Relaxed structures: HfAuAg

One point defect at a time was put into HfAuAg: Ag vacancy; Hf vacancy; Ag-on-Au antisite. The perfect cell has 24 atoms. Its lattice was held, and the atoms relaxed.

A neutral Ag vacancy in HfAuAg (P4/nmm), 24-atom cell, relaxed in r2SCAN:
{"group": "I4mm", "cell": {"a": 6.906, "c": 18.802}, "sites": [["Ag", "2a", 0, 0, 0.7166], ["Ag", "4b", 0, 0.5, 0.2122], ["Ag", "8c", 0.2329, 0.2329, 0.2846], ["Au", "2a", 0, 0, 0.375], ["Au", "2a", 0, 0, 0.8683], ["Au", "4b", 0, 0.5, 0.3703], ["Au", "8c", 0.2486, 0.2486, 0.13], ["Hf", "2a", 0, 0, 0.0526], ["Hf", "2a", 0, 0, 0.551], ["Hf", "4b", 0, 0.5, 0.0513], ["Hf", "8c", 0.2484, 0.2484, 0.9495]]}

A neutral Ag vacancy in HfAuAg (P4/nmm), 24-atom cell, relaxed in PBEsol:
{"group": "I4mm", "cell": {"a": 6.857, "c": 18.553}, "sites": [["Ag", "2a", 0, 0, 0.7161], ["Ag", "4b", 0, 0.5, 0.2122], ["Ag", "8c", 0.2342, 0.2342, 0.2848], ["Au", "2a", 0, 0, 0.3746], ["Au", "2a", 0, 0, 0.8681], ["Au", "4b", 0, 0.5, 0.3701], ["Au", "8c", 0.2488, 0.2488, 0.1301], ["Hf", "2a", 0, 0, 0.0526], ["Hf", "2a", 0, 0, 0.5509], ["Hf", "4b", 0, 0.5, 0.0513], ["Hf", "8c", 0.2482, 0.2482, 0.9495]]}

A neutral Hf vacancy in HfAuAg (P4/nmm), 24-atom cell, relaxed in r2SCAN:
{"group": "I4mm", "cell": {"a": 6.906, "c": 18.802}, "sites": [["Ag", "2a", 0, 0, 0.2136], ["Ag", "2a", 0, 0, 0.7109], ["Ag", "4b", 0, 0.5, 0.2116], ["Ag", "8c", 0.2495, 0.2495, 0.2875], ["Au", "2a", 0, 0, 0.3755], ["Au", "2a", 0, 0, 0.8731], ["Au", "4b", 0, 0.5, 0.3738], ["Au", "8c", 0.2326, 0.2326, 0.122], ["Hf", "2a", 0, 0, 0.5529], ["Hf", "4b", 0, 0.5, 0.0519], ["Hf", "8c", 0.2476, 0.2476, 0.9528]]}

A neutral Hf vacancy in HfAuAg (P4/nmm), 24-atom cell, relaxed in PBEsol:
{"group": "I4mm", "cell": {"a": 6.857, "c": 18.553}, "sites": [["Ag", "2a", 0, 0, 0.2144], ["Ag", "2a", 0, 0, 0.7102], ["Ag", "4b", 0, 0.5, 0.2115], ["Ag", "8c", 0.2497, 0.2497, 0.2875], ["Au", "2a", 0, 0, 0.3752], ["Au", "2a", 0, 0, 0.8722], ["Au", "4b", 0, 0.5, 0.3736], ["Au", "8c", 0.2318, 0.2318, 0.1224], ["Hf", "2a", 0, 0, 0.5532], ["Hf", "4b", 0, 0.5, 0.052], ["Hf", "8c", 0.2476, 0.2476, 0.9527]]}

A neutral Ag-on-Au antisite in HfAuAg (P4/nmm), 24-atom cell, relaxed in r2SCAN:
{"group": "I4mm", "cell": {"a": 6.906, "c": 18.802}, "sites": [["Ag", "2a", 0, 0, 0.2116], ["Ag", "2a", 0, 0, 0.3667], ["Ag", "2a", 0, 0, 0.7123], ["Ag", "4b", 0, 0.5, 0.2126], ["Ag", "8c", 0.25, 0.25, 0.7877], ["Au", "2a", 0, 0, 0.8715], ["Au", "4b", 0, 0.5, 0.3718], ["Au", "8c", 0.2496, 0.2496, 0.6287], ["Hf", "2a", 0, 0, 0.0505], ["Hf", "2a", 0, 0, 0.55], ["Hf", "4b", 0, 0.5, 0.0506], ["Hf", "8c", 0.2494, 0.2494, 0.9504]]}

A neutral Ag-on-Au antisite in HfAuAg (P4/nmm), 24-atom cell, relaxed in PBEsol:
{"group": "I4mm", "cell": {"a": 6.857, "c": 18.553}, "sites": [["Ag", "2a", 0, 0, 0.2117], ["Ag", "2a", 0, 0, 0.367], ["Ag", "2a", 0, 0, 0.7124], ["Ag", "4b", 0, 0.5, 0.2126], ["Ag", "8c", 0.25, 0.25, 0.2877], ["Au", "2a", 0, 0, 0.8712], ["Au", "4b", 0, 0.5, 0.3715], ["Au", "8c", 0.2498, 0.2498, 0.629], ["Hf", "2a", 0, 0, 0.0504], ["Hf", "2a", 0, 0, 0.5502], ["Hf", "4b", 0, 0.5, 0.0506], ["Hf", "8c", 0.2496, 0.2496, 0.9503]]}
